Relaxed structures: Ti4PtSi3

A uniaxial stress strained Ti4PtSi3 along [001]. Positive strain is tensile. Indices refer to the conventional cell of the ordered crystal (Pm). The atoms and the rest of the lattice relaxed, so that the only stress is the imposed one.

Ti4PtSi3 (Pm), -3% uniaxial strain along [001], relaxed in PBE (VASP):
{"group": "Pm", "cell": {"a": 5.101, "b": 3.759, "c": 6.486, "beta": 90.26}, "sites": [["Pt", "1b", 0.8586, 0.5, 0.4583], ["Si", "1a", 0.1482, 0, 0.5431], ["Si", "1a", 0.3554, 0, 0.0445], ["Si", "1b", 0.639, 0.5, 0.9544], ["Ti", "1a", 0.6222, 0, 0.6785], ["Ti", "1a", 0.8718, 0, 0.168], ["Ti", "1b", 0.1272, 0.5, 0.83], ["Ti", "1b", 0.3776, 0.5, 0.3232]]}

Ti4PtSi3 (Pm), -1.5% uniaxial strain along [001], relaxed in PBE (VASP):
{"group": "Pm", "cell": {"a": 5.091, "b": 3.727, "c": 6.586, "beta": 90.22}, "sites": [["Pt", "1b", 0.8583, 0.5, 0.4583], ["Si", "1a", 0.1489, 0, 0.5434], ["Si", "1a", 0.3545, 0, 0.0439], ["Si", "1b", 0.6397, 0.5, 0.9547], ["Ti", "1a", 0.6219, 0, 0.6799], ["Ti", "1a", 0.8719, 0, 0.169], ["Ti", "1b", 0.1263, 0.5, 0.8289], ["Ti", "1b", 0.3785, 0.5, 0.322]]}

Ti4PtSi3 (Pm), +1.5% uniaxial strain along [001], relaxed in PBE (VASP):
{"group": "Pm", "cell": {"a": 5.072, "b": 3.667, "c": 6.787, "beta": 90.15}, "sites": [["Pt", "1b", 0.8575, 0.5, 0.458], ["Si", "1a", 0.1505, 0, 0.5443], ["Si", "1a", 0.3526, 0, 0.043], ["Si", "1b", 0.6411, 0.5, 0.9552], ["Ti", "1a", 0.6217, 0, 0.6826], ["Ti", "1a", 0.8718, 0, 0.1706], ["Ti", "1b", 0.1248, 0.5, 0.8266], ["Ti", "1b", 0.38, 0.5, 0.3198]]}

Ti4PtSi3 (Pm), +3% uniaxial strain along [001], relaxed in PBE (VASP):
{"group": "Pm", "cell": {"a": 5.063, "b": 3.637, "c": 6.887, "beta": 90.11}, "sites": [["Pt", "1b", 0.8571, 0.5, 0.4577], ["Si", "1a", 0.1513, 0, 0.5449], ["Si", "1a", 0.3515, 0, 0.0427], ["Si", "1b", 0.6419, 0.5, 0.9553], ["Ti", "1a", 0.6218, 0, 0.6839], ["Ti", "1a", 0.8717, 0, 0.1711], ["Ti", "1b", 0.1242, 0.5, 0.8256], ["Ti", "1b", 0.3805, 0.5, 0.3188]]}

Ti4PtSi3 (Pm), +3% uniaxial strain along [001], other dimensions held, relaxed in PBE (VASP):
{"group": "Pm", "cell": {"a": 5.081, "b": 3.696, "c": 6.887, "beta": 90.19}, "sites": [["Pt", "1b", 0.8582, 0.5, 0.4583], ["Si", "1a", 0.1496, 0, 0.5437], ["Si", "1a", 0.3519, 0, 0.0427], ["Si", "1b", 0.6415, 0.5, 0.9553], ["Ti", "1a", 0.6223, 0, 0.6834], ["Ti", "1a", 0.8708, 0, 0.1721], ["Ti", "1b", 0.1248, 0.5, 0.8255], ["Ti", "1b", 0.381, 0.5, 0.319]]}
